Tetragonal Ta2Ru3Al from first principles

This crystal was built from Ti2Ru3Al (P4/mmm) by replacing Ti by Ta.

Method
Structure relaxed by r2SCAN in our DFT code. Relaxed separately: the hybrid HSE06 (our DFT code).

Computing times, on virtual CPUs of a shared AMD EPYC server
Method | k-points | One run
r2SCAN (our DFT code) | 13×13×4 | 49 s on 1 CPU
mBEEF (VASP) | 13×13×4 | not given
MS2 (VASP) | 13×13×4 | not given
HSE06 (our DFT code) | 11×11×3 | 36 s on 4 CPUs
HSE12s+SOC (our DFT code) | 11×11×3 | 2.5 min on 12 CPUs
One run is the wall time to compute the 6-atom cell from scratch, at fixed geometry with those k-points, plus any analysis of its bands, orbitals and charges, which differs between methods.

The plasma energy is the unscreened one, from the bands' slopes on the Fermi surface, which was sampled on a fine grid of its own, and not on the k-mesh. It is not the plasmon's energy, which is shifted by transitions between bands. Among metals that have been measured, Drude fits to optical data mostly come within 10% of such values for simple and noble metals. They are up to about 40% lower for transition metals and their compounds, and lower still for strongly correlated ones. The mean over directions is a root mean square, and can be far from the value in any one direction: here the values in the basal plane and along c differ by a factor of up to 3.2. Spin-orbit coupling can matter with Ta: in tests on metals with 5d elements, it lowered the plasma energy by 5% typically and 17% at most. The product ρλ of resistivity and mean free path follows from the Fermi surface alone, which was sampled on a fine grid of its own, and not on the k-mesh. It assumes one mean free path λ for all electrons, and gives neither ρ nor λ by itself. The smaller it is, the less resistivity a thin film's or wire's surfaces add. As a guide to real films it is rough: among metals that have been measured, fits to resistivity against thickness match it for some, and are larger for most, at times tenfold. The mean over directions is a harmonic one, and can be far from the value in any one direction: here the values in the basal plane and along c differ by a factor of up to 6.7. Spin-orbit coupling can matter with Ta: in tests on W and Pt, it raised ρλ by 10 to 25%. HSE06 tends to make a metal's bands too wide and its moments too large, so a GGA is often nearer to measurement.

Structure
{"space_group": "P4/mmm (No. 123)", "abc_angstrom": [3.116, 3.116, 9.219], "angles": [90, 90, 90], "sites": [["Al", "1b", 0, 0, 0.5], ["Ta", "2g", 0, 0, 0.1735], ["Ru", "1c", 0.5, 0.5, 0], ["Ru", "2h", 0.5, 0.5, 0.3388]]}

Properties
Property | Method and value
Formation energy (eV/atom) | r2SCAN gives −0.606, HSE06 gives −0.751
Volume per atom (Å³) | r2SCAN gives 14.92, HSE06 gives 14.77
Drude plasma energy (mean over directions), in eV | r2SCAN gives 3.93
Resistivity times mean free path, ρλ (mean over directions), in 10⁻¹⁶ Ω m² | r2SCAN gives 12.35

It has no band gap in r2SCAN, and the states at the Fermi level are mainly Ru d and Ta d. It has none in HSE06 or HSE12s+SOC either.

Stability
At 0 K, PBEsol in our DFT code finds an imaginary vibration in a supercell of 192 atoms, which may only come from too few k-points, though HSE06 finds no imaginary vibration at the zone centre.